Relaxed structures: ZrCuSiAs

In ZrCuSiAs, one Zr atom in 8 was replaced by Hf or Ta. All runs used one cell of 32 atoms, in which the atoms and the lattice relaxed.

Hf substituting for Zr in ZrCuSiAs (P4/nmm), 1 in 8, relaxed in PBE (GPAW):
{"group": "I4mm", "cell": {"a": 7.345, "c": 19.361}, "sites": [["As", "2a", 0, 0, 0.4095], ["As", "2a", 0, 0, 0.91], ["As", "4b", 0, 0.5, 0.4098], ["As", "8c", 0.2493, 0.2493, 0.5904], ["Cu", "8d", 0, 0.2496, 0.4999], ["Cu", "8d", 0, 0.2503, 0.0002], ["Hf", "2a", 0, 0, 0.6397], ["Si", "8d", 0, 0.2498, 0.7498], ["Si", "8d", 0, 0.2499, 0.2499], ["Zr", "2a", 0, 0, 0.139], ["Zr", "4b", 0, 0.5, 0.1391], ["Zr", "8c", 0.2499, 0.2499, 0.8607]]}

Ta substituting for Zr in ZrCuSiAs (P4/nmm), 1 in 8, relaxed in PBE (GPAW):
{"group": "I4mm", "cell": {"a": 7.314, "c": 19.393}, "sites": [["As", "2a", 0, 0, 0.4088], ["As", "2a", 0, 0, 0.9111], ["As", "4b", 0, 0.5, 0.4093], ["As", "8c", 0.2456, 0.2456, 0.5912], ["Cu", "8d", 0, 0.2491, 0.4998], ["Cu", "8d", 0, 0.2514, 0.0007], ["Si", "8d", 0, 0.2484, 0.749], ["Si", "8d", 0, 0.2501, 0.2492], ["Ta", "2a", 0, 0, 0.6443], ["Zr", "2a", 0, 0, 0.1395], ["Zr", "4b", 0, 0.5, 0.1395], ["Zr", "8c", 0.2499, 0.2499, 0.8598]]}
